Relaxed structures: InBi

Films of InBi with (100) faces were cut to different thicknesses. Each has the bulk's composition, and bare surfaces. The in-plane lattice was held at the bulk's, and all atoms relaxed.

The (100) surface of InBi (P4/nmm), 7.3 Å film, relaxed in PBEsol (GPAW):
6
Lattice="4.8888 0 0 0 4.8628 0 0 0 17.8913" pbc="T T F"
In 2.444 4.859 6.539
Bi 0 2.754 6.689
In 0 0.05 8.946
Bi 2.444 2.232 8.946
Bi 0 2.754 11.203
In 2.444 4.859 11.352

The (100) surface of InBi (P4/nmm), 9.8 Å film, relaxed in PBEsol (GPAW):
8
Lattice="4.8888 0 0 0 4.8628 0 0 0 20.3369" pbc="T T F"
In 2.444 4.751 6.558
Bi 0 2.854 6.702
Bi 2.444 2.034 8.807
In 0 0.017 9.04
In 2.444 4.846 11.297
Bi 0 2.829 11.53
Bi 2.444 2.008 13.635
In 0 0.112 13.779

The (100) surface of InBi (P4/nmm), 12.2 Å film, relaxed in PBEsol (GPAW):
10
Lattice="4.8888 0 0 0 4.8628 0 0 0 22.7825" pbc="T T F"
Bi 0 2.946 6.598
In 2.444 4.782 6.55
Bi 2.444 2.032 8.848
In 0 0.007 9.003
In 2.444 0.023 11.391
Bi 0 2.814 11.391
In 0 0.007 13.78
Bi 2.444 2.032 13.935
Bi 0 2.946 16.184
In 2.444 4.782 16.232

The (100) surface of InBi (P4/nmm), 14.7 Å film, relaxed in PBEsol (GPAW):
12
Lattice="4.8888 0 0 0 4.8628 0 0 0 25.2282" pbc="T T F"
In 2.444 4.692 6.527
Bi 0 2.86 6.555
Bi 2.444 1.925 8.818
In 0 4.795 8.924
In 2.444 0.007 11.386
Bi 0 2.896 11.389
Bi 2.444 1.967 13.839
In 0 4.856 13.842
In 2.444 0.068 16.304
Bi 0 2.937 16.41
In 0 0.171 18.701
Bi 2.444 2.003 18.673
